Crystal record: BaMg4Ga2Sn (P4/mmm)

This crystal was modelled from BaMg4Ge2Si (P4/mmm) by replacing Ge by Ga, then replacing Si by Sn.

Method
The DFT code relaxed the cell in r2SCAN, with the DFT code's soft PAW datasets, plane waves to 500 eV, Gaussian smearing of 0.1 eV. A copy was also relaxed with the hybrid HSE06, PBEsol and the machine-learned potential PET-OMAD-S.

Computing times, on virtual CPUs of a shared AMD EPYC server
Method | k-points | One run
r2SCAN | 8×8×4 | 64 s on 1 CPU
PBEsol | 8×8×4 | 37 s on 1 CPU
HSE06 | 7×7×3 | 36 s on 4 CPUs
PET-OMAD-S | n/a | under 1 s on 1 CPU
One run is the wall time to compute the 8-atom cell from scratch, at fixed geometry with those k-points, plus any analysis of its bands, orbitals and charges, which differs between methods.

HSE06 tends to make a metal's bands too wide and its moments too large, so a GGA is often nearer to measurement. The density of states is a broadened average over interpolated bands, and can be 20% or more from the value at the Fermi level itself.

Structure
The crystal is tetragonal (P4/mmm). Its primitive cell in extended XYZ format, in Å:
8
Lattice="4.7357 0 0 0 4.7357 0 0 0 9.1794" pbc="T T T"
Mg 0 2.368 2.863
Mg 0 2.368 6.316
Mg 2.368 0 2.863
Mg 2.368 0 6.316
Sn 0 0 4.59
Ga 2.368 2.368 1.248
Ga 2.368 2.368 7.931
Ba 0 0 0

Stability
At 0 K, r2SCAN finds no imaginary vibration at the zone centre.

Properties
Property | Method and value
Formation energy (eV/atom) | r2SCAN gives −0.348, HSE06 gives −0.324, PBEsol gives −0.312, PET-OMAD-S gives −0.295
Volume per atom (Å³) | r2SCAN gives 25.73, HSE06 gives 25.95, PBEsol gives 25.20, PET-OMAD-S gives 25.25
Bulk modulus (GPa) | HSE06 gives 41, PBEsol gives 42, PET-OMAD-S gives 39
Density of states at E_F (states/eV per atom) | r2SCAN gives 0.32, HSE06 gives 0.31, PBEsol gives 0.34
Shear modulus (GPa) | HSE06 gives 29, PBEsol gives 29, PET-OMAD-S gives 26
Debye temperature from elasticity (K) | HSE06 gives 303, PBEsol gives 299, PET-OMAD-S gives 286

It has no band gap in r2SCAN, and the states at the Fermi level are mainly Ga p. It has none in HSE06 either.